Relaxed structures: Cs2KMoF6

In Cs2KMoF6, one Cs atom in 6 was replaced by Ba or Ra. All runs used one cell of 30 atoms, in which the atoms and the lattice relaxed.

Cs2KMoF6 (Fm-3m), spin-polarized, relaxed in r2SCAN+D3(BJ)-ATM:
{"group": "Fm-3m", "cell": {"a": 9.167}, "sites": [["Cs", "8c", 0.25, 0.25, 0.25], ["F", "24e", 0, 0, 0.2758], ["K", "4a", 0, 0, 0], ["Mo", "4b", 0, 0, 0.5]]}

Cs2KMoF6 (Fm-3m), spin-polarized, relaxed in HSEsol:
{"group": "Fm-3m", "cell": {"a": 9.133}, "sites": [["Cs", "8c", 0.25, 0.25, 0.25], ["F", "24e", 0, 0, 0.2771], ["K", "4a", 0, 0, 0], ["Mo", "4b", 0, 0, 0.5]]}

Ba substituting for Cs in Cs2KMoF6 (Fm-3m), 1 in 6, spin-polarized, relaxed in r2SCAN:
{"group": "I-4m2", "cell": {"a": 6.467, "c": 27.402}, "sites": [["Ba", "2a", 0, 0, 0], ["Cs", "2b", 0, 0, 0.5], ["Cs", "4e", 0, 0, 0.1625], ["Cs", "4e", 0, 0, 0.3346], ["F", "4f", 0, 0.5, 0.1754], ["F", "4f", 0, 0.5, 0.5034], ["F", "4f", 0, 0.5, 0.6545], ["F", "8h", 0.2246, 0.2754, 0.25], ["F", "16j", 0.203, 0.2439, 0.9269], ["K", "2d", 0, 0.5, 0.75], ["K", "4f", 0, 0.5, 0.0856], ["Mo", "2c", 0, 0.5, 0.25], ["Mo", "4f", 0, 0.5, 0.5779]]}

Ba substituting for Cs in Cs2KMoF6 (Fm-3m), 1 in 6, spin-polarized, relaxed in PBEsol:
{"group": "I-4m2", "cell": {"a": 6.429, "c": 27.266}, "sites": [["Ba", "2a", 0, 0, 0], ["Cs", "2b", 0, 0, 0.5], ["Cs", "4e", 0, 0, 0.1614], ["Cs", "4e", 0, 0, 0.3331], ["F", "4f", 0, 0.5, 0.1752], ["F", "4f", 0, 0.5, 0.5033], ["F", "4f", 0, 0.5, 0.6541], ["F", "8h", 0.2247, 0.2753, 0.25], ["F", "16j", 0.2008, 0.2428, 0.9274], ["K", "2d", 0, 0.5, 0.75], ["K", "4f", 0, 0.5, 0.0855], ["Mo", "2c", 0, 0.5, 0.25], ["Mo", "4f", 0, 0.5, 0.5776]]}

Ba substituting for Cs in Cs2KMoF6 (Fm-3m), 1 in 6, spin-polarized, relaxed in r2SCAN+D3(BJ)-ATM:
{"group": "I-4m2", "cell": {"a": 6.444, "c": 27.3}, "sites": [["Ba", "2a", 0, 0, 0], ["Cs", "2b", 0, 0, 0.5], ["Cs", "4e", 0, 0, 0.163], ["Cs", "4e", 0, 0, 0.3349], ["F", "4f", 0, 0.5, 0.1752], ["F", "4f", 0, 0.5, 0.5033], ["F", "4f", 0, 0.5, 0.6548], ["F", "8h", 0.2251, 0.2749, 0.25], ["F", "16j", 0.2034, 0.2435, 0.9269], ["K", "2d", 0, 0.5, 0.75], ["K", "4f", 0, 0.5, 0.0856], ["Mo", "2c", 0, 0.5, 0.25], ["Mo", "4f", 0, 0.5, 0.578]]}

Ba substituting for Cs in Cs2KMoF6 (Fm-3m), 1 in 6, spin-polarized, relaxed in HSE06:
{"group": "I-4m2", "cell": {"a": 6.517, "c": 27.608}, "sites": [["Ba", "2a", 0, 0, 0], ["Cs", "2b", 0, 0, 0.5], ["Cs", "4e", 0, 0, 0.1616], ["Cs", "4e", 0, 0, 0.3335], ["F", "4f", 0, 0.5, 0.1758], ["F", "4f", 0, 0.5, 0.5036], ["F", "4f", 0, 0.5, 0.6535], ["F", "8h", 0.2223, 0.2777, 0.25], ["F", "16j", 0.2019, 0.2463, 0.9271], ["K", "2d", 0, 0.5, 0.75], ["K", "4f", 0, 0.5, 0.0854], ["Mo", "2c", 0, 0.5, 0.25], ["Mo", "4f", 0, 0.5, 0.5776]]}

Ba substituting for Cs in Cs2KMoF6 (Fm-3m), 1 in 6, spin-polarized, relaxed in HSEsol:
{"group": "I-4m2", "cell": {"a": 6.413, "c": 27.19}, "sites": [["Ba", "2a", 0, 0, 0], ["Cs", "2b", 0, 0, 0.5], ["Cs", "4e", 0, 0, 0.1616], ["Cs", "4e", 0, 0, 0.3329], ["F", "4f", 0, 0.5, 0.1756], ["F", "4f", 0, 0.5, 0.5034], ["F", "4f", 0, 0.5, 0.6541], ["F", "8h", 0.2242, 0.2758, 0.25], ["F", "16j", 0.2014, 0.2441, 0.9272], ["K", "2d", 0, 0.5, 0.75], ["K", "4f", 0, 0.5, 0.0854], ["Mo", "2c", 0, 0.5, 0.25], ["Mo", "4f", 0, 0.5, 0.5777]]}

Ra substituting for Cs in Cs2KMoF6 (Fm-3m), 1 in 6, spin-polarized, relaxed in r2SCAN:
{"group": "I-4m2", "cell": {"a": 6.484, "c": 27.43}, "sites": [["Cs", "2b", 0, 0, 0.5], ["Cs", "4e", 0, 0, 0.1647], ["Cs", "4e", 0, 0, 0.3356], ["F", "4f", 0, 0.5, 0.1753], ["F", "4f", 0, 0.5, 0.5042], ["F", "4f", 0, 0.5, 0.6553], ["F", "8h", 0.2241, 0.2759, 0.25], ["F", "16j", 0.206, 0.2475, 0.9251], ["K", "2d", 0, 0.5, 0.75], ["K", "4f", 0, 0.5, 0.0856], ["Mo", "2c", 0, 0.5, 0.25], ["Mo", "4f", 0, 0.5, 0.5792], ["Ra", "2a", 0, 0, 0]]}

Ra substituting for Cs in Cs2KMoF6 (Fm-3m), 1 in 6, spin-polarized, relaxed in r2SCAN+D3(BJ)-ATM:
{"group": "I-4m2", "cell": {"a": 6.46, "c": 27.343}, "sites": [["Cs", "2b", 0, 0, 0.5], ["Cs", "4e", 0, 0, 0.1646], ["Cs", "4e", 0, 0, 0.3355], ["F", "4f", 0, 0.5, 0.1752], ["F", "4f", 0, 0.5, 0.504], ["F", "4f", 0, 0.5, 0.6555], ["F", "8h", 0.2247, 0.2753, 0.25], ["F", "16j", 0.2065, 0.247, 0.9251], ["K", "2d", 0, 0.5, 0.75], ["K", "4f", 0, 0.5, 0.0856], ["Mo", "2c", 0, 0.5, 0.25], ["Mo", "4f", 0, 0.5, 0.5792], ["Ra", "2a", 0, 0, 0]]}

Ra substituting for Cs in Cs2KMoF6 (Fm-3m), 1 in 6, spin-polarized, relaxed in HSE06:
{"group": "I-4m2", "cell": {"a": 6.533, "c": 27.635}, "sites": [["Cs", "2b", 0, 0, 0.5], ["Cs", "4e", 0, 0, 0.1636], ["Cs", "4e", 0, 0, 0.3351], ["F", "4f", 0, 0.5, 0.1759], ["F", "4f", 0, 0.5, 0.5043], ["F", "4f", 0, 0.5, 0.6543], ["F", "8h", 0.222, 0.278, 0.25], ["F", "16j", 0.2047, 0.2496, 0.9254], ["K", "2d", 0, 0.5, 0.75], ["K", "4f", 0, 0.5, 0.0856], ["Mo", "2c", 0, 0.5, 0.25], ["Mo", "4f", 0, 0.5, 0.5787], ["Ra", "2a", 0, 0, 0]]}

Ra substituting for Cs in Cs2KMoF6 (Fm-3m), 1 in 6, spin-polarized, relaxed in HSEsol:
{"group": "I-4m2", "cell": {"a": 6.426, "c": 27.222}, "sites": [["Cs", "2b", 0, 0, 0.5], ["Cs", "4e", 0, 0, 0.164], ["Cs", "4e", 0, 0, 0.335], ["F", "4f", 0, 0.5, 0.1756], ["F", "4f", 0, 0.5, 0.5041], ["F", "4f", 0, 0.5, 0.6548], ["F", "8h", 0.2237, 0.2763, 0.25], ["F", "16j", 0.2048, 0.2475, 0.9254], ["K", "2d", 0, 0.5, 0.75], ["K", "4f", 0, 0.5, 0.0855], ["Mo", "2c", 0, 0.5, 0.25], ["Mo", "4f", 0, 0.5, 0.5788], ["Ra", "2a", 0, 0, 0]]}
